Relaxed structures: Nb3Sb

Biaxial strain was applied to Nb3Sb in the (110) plane. Positive strain is tensile. The atoms and the rest of the lattice relaxed, so that the only stress is the imposed one.

Nb3Sb (Pm-3n), relaxed in vdW-DF3-opt2 (Quantum ESPRESSO):
{"group": "Pm-3n", "cell": {"a": 5.265}, "sites": [["Nb", "6c", 0, 0.5, 0.25], ["Sb", "2a", 0, 0, 0]]}

Nb3Sb (Pm-3n), relaxed in optB86b-vdW (VASP):
{"group": "Pm-3n", "cell": {"a": 5.267}, "sites": [["Nb", "6c", 0, 0.5, 0.25], ["Sb", "2a", 0, 0, 0]]}

Nb3Sb (Pm-3n), relaxed in r2SCAN+SOC (our DFT code):
{"group": "Pm-3n", "cell": {"a": 5.28}, "sites": [["Nb", "6c", 0, 0.5, 0.25], ["Sb", "2a", 0, 0, 0]]}

Nb3Sb (Pm-3n), relaxed in optB88-vdW (CP2K):
{"group": "Pm-3n", "cell": {"a": 5.327}, "sites": [["Nb", "6c", 0, 0.5, 0.25], ["Sb", "2a", 0, 0, 0]]}

Nb3Sb (Pm-3n), -1.2% biaxial strain in the (110) plane, relaxed in r2SCAN (our DFT code):
{"group": "Cccm", "cell": {"a": 7.378, "b": 7.548, "c": 5.217}, "sites": [["Nb", "4b", 0, 0.5, 0.25], ["Nb", "8l", 0.1259, 0.1236, 0.5], ["Sb", "4e", 0.25, 0.25, 0]]}

Nb3Sb (Pm-3n), -1.2% biaxial strain in the (110) plane, relaxed in PBEsol (our DFT code):
{"group": "Cccm", "cell": {"a": 7.317, "b": 7.486, "c": 5.174}, "sites": [["Nb", "4b", 0, 0.5, 0.25], ["Nb", "8l", 0.1258, 0.1237, 0.5], ["Sb", "4e", 0.25, 0.25, 0]]}

Nb3Sb (Pm-3n), -1.2% biaxial strain in the (110) plane, relaxed in r2SCAN+SOC (our DFT code):
{"group": "Cccm", "cell": {"a": 7.378, "b": 7.55, "c": 5.217}, "sites": [["Nb", "4b", 0, 0.5, 0.25], ["Nb", "8l", 0.1259, 0.1233, 0.5], ["Sb", "4e", 0.25, 0.25, 0]]}

Nb3Sb (Pm-3n), -1.2% biaxial strain in the (110) plane, relaxed in HSE06 (our DFT code):
{"group": "Cccm", "cell": {"a": 7.343, "b": 7.506, "c": 5.192}, "sites": [["Nb", "4b", 0, 0.5, 0.25], ["Nb", "8l", 0.1257, 0.1238, 0.5], ["Sb", "4e", 0.25, 0.25, 0]]}

Nb3Sb (Pm-3n), +1.2% biaxial strain in the (110) plane, relaxed in r2SCAN (our DFT code):
{"group": "Cccm", "cell": {"a": 7.392, "b": 7.558, "c": 5.344}, "sites": [["Nb", "4b", 0, 0.5, 0.25], ["Nb", "8l", 0.1267, 0.124, 0.5], ["Sb", "4e", 0.25, 0.25, 0]]}

Nb3Sb (Pm-3n), +1.2% biaxial strain in the (110) plane, relaxed in PBEsol (our DFT code):
{"group": "Cccm", "cell": {"a": 7.33, "b": 7.495, "c": 5.3}, "sites": [["Nb", "4b", 0, 0.5, 0.25], ["Nb", "8l", 0.1265, 0.1241, 0.5], ["Sb", "4e", 0.25, 0.25, 0]]}

Nb3Sb (Pm-3n), +1.2% biaxial strain in the (110) plane, relaxed in r2SCAN+SOC (our DFT code):
{"group": "Cccm", "cell": {"a": 7.388, "b": 7.557, "c": 5.344}, "sites": [["Nb", "4b", 0, 0.5, 0.25], ["Nb", "8l", 0.1271, 0.1241, 0.5], ["Sb", "4e", 0.25, 0.25, 0]]}

Nb3Sb (Pm-3n), +1.2% biaxial strain in the (110) plane, relaxed in HSE06 (our DFT code):
{"group": "Cccm", "cell": {"a": 7.362, "b": 7.521, "c": 5.318}, "sites": [["Nb", "4b", 0, 0.5, 0.25], ["Nb", "8l", 0.1264, 0.1243, 0.5], ["Sb", "4e", 0.25, 0.25, 0]]}

Nb3Sb (Pm-3n), +2.4% biaxial strain in the (110) plane, relaxed in r2SCAN (our DFT code):
{"group": "Cccm", "cell": {"a": 7.32, "b": 7.647, "c": 5.407}, "sites": [["Nb", "4b", 0, 0.5, 0.25], ["Nb", "8l", 0.1285, 0.1232, 0.5], ["Sb", "4e", 0.25, 0.25, 0]]}

Nb3Sb (Pm-3n), +2.4% biaxial strain in the (110) plane, relaxed in PBEsol (our DFT code):
{"group": "Cccm", "cell": {"a": 7.26, "b": 7.584, "c": 5.363}, "sites": [["Nb", "4b", 0, 0.5, 0.25], ["Nb", "8l", 0.1282, 0.1233, 0.5], ["Sb", "4e", 0.25, 0.25, 0]]}

Nb3Sb (Pm-3n), +2.4% biaxial strain in the (110) plane, relaxed in vdW-DF3-opt2 (Quantum ESPRESSO):
{"group": "Cccm", "cell": {"a": 7.295, "b": 7.624, "c": 5.391}, "sites": [["Nb", "4b", 0, 0.5, 0.25], ["Nb", "8l", 0.1283, 0.1233, 0.5], ["Sb", "4e", 0.25, 0.25, 0]]}

Nb3Sb (Pm-3n), +2.4% biaxial strain in the (110) plane, relaxed in optB86b-vdW (VASP):
{"group": "Cccm", "cell": {"a": 7.297, "b": 7.628, "c": 5.394}, "sites": [["Nb", "4b", 0, 0.5, 0.25], ["Nb", "8l", 0.1285, 0.1233, 0.5], ["Sb", "4e", 0.25, 0.25, 0]]}

Nb3Sb (Pm-3n), +2.4% biaxial strain in the (110) plane, relaxed in r2SCAN+SOC (our DFT code):
{"group": "Cccm", "cell": {"a": 7.315, "b": 7.647, "c": 5.407}, "sites": [["Nb", "4b", 0, 0.5, 0.25], ["Nb", "8l", 0.129, 0.1233, 0.5], ["Sb", "4e", 0.25, 0.25, 0]]}

Nb3Sb (Pm-3n), +2.4% biaxial strain in the (110) plane, relaxed in HSE06 (our DFT code):
{"group": "Cccm", "cell": {"a": 7.293, "b": 7.61, "c": 5.381}, "sites": [["Nb", "4b", 0, 0.5, 0.25], ["Nb", "8l", 0.128, 0.1234, 0.5], ["Sb", "4e", 0.25, 0.25, 0]]}

Nb3Sb (Pm-3n), +2.4% biaxial strain in the (110) plane, relaxed in optB88-vdW (CP2K):
{"group": "Cccm", "cell": {"a": 7.371, "b": 7.715, "c": 5.455}, "sites": [["Nb", "4b", 0, 0.5, 0.25], ["Nb", "8l", 0.1289, 0.123, 0.5], ["Sb", "4e", 0.25, 0.25, 0]]}

Nb3Sb (Pm-3n), +2.4% biaxial strain in the (110) plane, other dimensions held, relaxed in r2SCAN (our DFT code):
{"group": "Cccm", "cell": {"a": 7.468, "b": 7.647, "c": 5.407}, "sites": [["Nb", "4b", 0, 0.5, 0.25], ["Nb", "8l", 0.127, 0.1239, 0.5], ["Sb", "4e", 0.25, 0.25, 0]]}

Nb3Sb (Pm-3n), +2.4% biaxial strain in the (110) plane, other dimensions held, relaxed in PBEsol (our DFT code):
{"group": "Cccm", "cell": {"a": 7.406, "b": 7.584, "c": 5.363}, "sites": [["Nb", "4b", 0, 0.5, 0.25], ["Nb", "8l", 0.1267, 0.124, 0.5], ["Sb", "4e", 0.25, 0.25, 0]]}

Nb3Sb (Pm-3n), +2.4% biaxial strain in the (110) plane, other dimensions held, relaxed in r2SCAN+SOC (our DFT code):
{"group": "Cccm", "cell": {"a": 7.468, "b": 7.647, "c": 5.407}, "sites": [["Nb", "4b", 0, 0.5, 0.25], ["Nb", "8l", 0.1274, 0.1239, 0.5], ["Sb", "4e", 0.25, 0.25, 0]]}

Nb3Sb (Pm-3n), +2.4% biaxial strain in the (110) plane, other dimensions held, relaxed in HSE06 (our DFT code):
{"group": "Cccm", "cell": {"a": 7.432, "b": 7.61, "c": 5.381}, "sites": [["Nb", "4b", 0, 0.5, 0.25], ["Nb", "8l", 0.1266, 0.1242, 0.5], ["Sb", "4e", 0.25, 0.25, 0]]}
